Relaxed structures: TiNb2N3

In TiNb2N3, one Ti atom in 4 was replaced by V, Hf or Bi. All runs used one cell of 24 atoms, in which the atoms and the lattice relaxed.

TiNb2N3 (P21/m), relaxed in r2SCAN:
{"group": "P2_1/m", "cell": {"a": 2.963, "b": 5.42, "c": 7.825, "beta": 100.9}, "sites": [["N", "2a", 0, 0, 0], ["N", "4f", 0.3343, 0.0006, 0.6685], ["Nb", "2e", 0.1091, 0.25, 0.2177], ["Nb", "2e", 0.2218, 0.75, 0.444], ["Ti", "2e", 0.4462, 0.25, 0.8919]]}

TiNb2N3 (P21/m), relaxed in PBEsol:
{"group": "P2_1/m", "cell": {"a": 2.948, "b": 5.366, "c": 7.784, "beta": 100.9}, "sites": [["N", "2a", 0, 0, 0], ["N", "4f", 0.3344, 0.5006, 0.6688], ["Nb", "2e", 0.1088, 0.75, 0.2177], ["Nb", "2e", 0.222, 0.25, 0.4437], ["Ti", "2e", 0.4455, 0.75, 0.8914]]}

V substituting for Ti in TiNb2N3 (P21/m), 1 in 4, relaxed in r2SCAN:
24
Lattice="5.9022 0.0002 0 2.9511 0.0001 -5.4287 1.4758 7.6482 0" pbc="T T T"
N 5.902 5.134 -5.411
N 8.854 5.119 -5.422
N 4.443 7.639 -5.417
N 7.362 7.639 -5.417
Nb 2.952 1.652 -4.072
Nb 5.901 1.654 -4.072
Nb 4.434 4.264 -4.072
Nb 7.37 4.265 -4.072
V 5.903 6.815 -4.072
Ti 8.853 6.821 -4.072
N 4.427 2.534 -2.714
N 7.378 2.533 -2.714
N 2.952 5.119 -2.721
N 5.902 5.134 -2.732
N 4.443 7.639 -2.726
N 7.362 7.639 -2.726
Ti 4.427 0.826 -1.365
Nb 2.951 3.394 -1.357
Nb 5.902 3.394 -1.358
Nb 4.427 5.985 -1.357
Nb 7.378 5.985 -1.357
Ti 1.476 0.826 -1.349
N 1.476 2.534 -0.001
N 4.427 2.533 -0.001

V substituting for Ti in TiNb2N3 (P21/m), 1 in 4, relaxed in PBEsol:
24
Lattice="5.8716 0.0004 0 2.9358 0.0002 -5.372 1.4684 7.6135 0" pbc="T T T"
N 5.872 5.118 -5.353
N 8.808 5.098 -5.366
N 4.424 7.602 -5.359
N 7.32 7.602 -5.359
Nb 2.938 1.645 -4.029
Nb 5.869 1.648 -4.029
Nb 4.41 4.246 -4.029
Nb 7.334 4.246 -4.029
V 5.873 6.783 -4.029
Ti 8.807 6.785 -4.029
N 4.403 2.521 -2.684
N 7.34 2.519 -2.684
N 2.936 5.097 -2.692
N 5.872 5.118 -2.705
N 4.424 7.602 -2.699
N 7.32 7.602 -2.699
Ti 1.468 0.826 -1.338
Ti 4.404 0.827 -1.348
Nb 2.936 3.378 -1.341
Nb 5.872 3.378 -1.345
Nb 4.404 5.958 -1.343
Nb 7.34 5.958 -1.343
N 1.468 2.521 -0.002
N 4.404 2.519 -0.002

Hf substituting for Ti in TiNb2N3 (P21/m), 1 in 4, relaxed in r2SCAN:
24
Lattice="5.9565 -0.001 0 2.9783 -0.0005 -5.4493 1.4878 7.7304 0" pbc="T T T"
N 8.934 5.159 -5.448
Nb 2.971 1.708 -4.087
Nb 5.961 1.71 -4.087
Nb 4.452 4.278 -4.087
Nb 7.459 4.28 -4.087
Hf 5.956 6.89 -4.087
Ti 8.932 6.887 -4.087
N 2.956 0.015 -2.706
N 5.979 0.015 -2.706
N 4.467 2.564 -2.719
N 7.445 2.566 -2.718
N 5.955 5.135 -2.708
N 2.977 5.16 -2.726
Ti 1.49 0.843 -1.374
Ti 4.468 0.842 -1.351
Nb 2.978 3.432 -1.366
Nb 5.956 3.431 -1.358
Nb 4.467 6.038 -1.363
Nb 7.445 6.038 -1.362
N 3.001 0.016 -0.019
N 5.934 0.014 -0.019
N 1.489 2.565 -0.006
N 4.467 2.566 -0.007
N 2.977 5.135 -0.016

Hf substituting for Ti in TiNb2N3 (P21/m), 1 in 4, relaxed in PBEsol:
24
Lattice="5.9279 0.0005 0 2.964 0.0003 -5.393 1.4826 7.6907 0" pbc="T T T"
N 8.892 5.138 -5.391
Nb 2.956 1.699 -4.045
Nb 5.935 1.7 -4.045
Nb 4.433 4.26 -4.045
Nb 7.423 4.262 -4.045
Hf 5.929 6.854 -4.045
Ti 8.892 6.852 -4.045
N 2.937 0.018 -2.677
N 5.955 0.019 -2.677
N 4.447 2.549 -2.692
N 7.409 2.552 -2.69
N 2.964 5.137 -2.698
N 5.928 5.106 -2.679
Ti 1.482 0.844 -1.356
Nb 2.964 3.411 -1.354
Ti 4.446 0.844 -1.34
Nb 5.928 3.411 -1.343
Nb 4.447 6.009 -1.349
Nb 7.411 6.009 -1.348
N 2.991 0.018 -0.02
N 5.901 0.018 -0.02
N 1.483 2.549 -0.005
N 4.445 2.552 -0.006
N 2.964 5.106 -0.018

Bi substituting for Ti in TiNb2N3 (P21/m), 1 in 4, relaxed in r2SCAN:
24
Lattice="6.0205 0.0007 0 3.0103 0.0004 -5.5197 1.506 7.7972 0" pbc="T T T"
N 4.52 2.587 -5.512
N 9.032 5.195 -5.509
Nb 6.037 1.746 -4.14
Nb 2.994 1.757 -4.14
Nb 4.506 4.312 -4.14
Nb 7.536 4.305 -4.14
Bi 6.021 6.998 -4.14
Ti 9.034 7.017 -4.14
N 4.52 2.587 -2.768
N 7.522 2.601 -2.759
N 3.012 5.195 -2.771
N 2.874 0.081 -2.665
N 6.157 0.083 -2.659
N 6.019 5.036 -2.665
Ti 1.506 0.847 -1.362
Ti 4.517 0.848 -1.397
Nb 3.011 3.438 -1.412
Nb 4.515 6.057 -1.379
Nb 7.526 6.058 -1.38
Nb 6.021 3.438 -1.348
N 3.146 0.082 -0.1
N 5.885 0.081 -0.095
N 3.008 5.035 -0.095
N 4.511 2.601 0

Bi substituting for Ti in TiNb2N3 (P21/m), 1 in 4, relaxed in PBEsol:
24
Lattice="5.9984 0.0005 0 2.9992 0.0002 -5.4559 1.5002 7.7544 0" pbc="T T T"
N 4.506 2.572 -5.447
N 8.999 5.173 -5.446
Nb 2.982 1.744 -4.092
Nb 6.015 1.731 -4.092
Nb 4.489 4.289 -4.092
Nb 7.508 4.282 -4.092
Bi 5.998 6.951 -4.092
Ti 9 6.958 -4.092
N 4.506 2.572 -2.736
N 7.491 2.581 -2.725
N 3 5.172 -2.738
N 2.858 0.08 -2.635
N 6.139 0.081 -2.63
N 5.997 5.01 -2.633
Ti 4.5 0.86 -1.393
Nb 3 3.412 -1.399
Nb 4.499 6.03 -1.364
Nb 7.498 6.03 -1.364
Ti 1.501 0.86 -1.335
Nb 5.999 3.412 -1.329
N 3.14 0.081 -0.098
N 5.857 0.08 -0.093
N 2.998 5.01 -0.095
N 4.492 2.581 -0.003
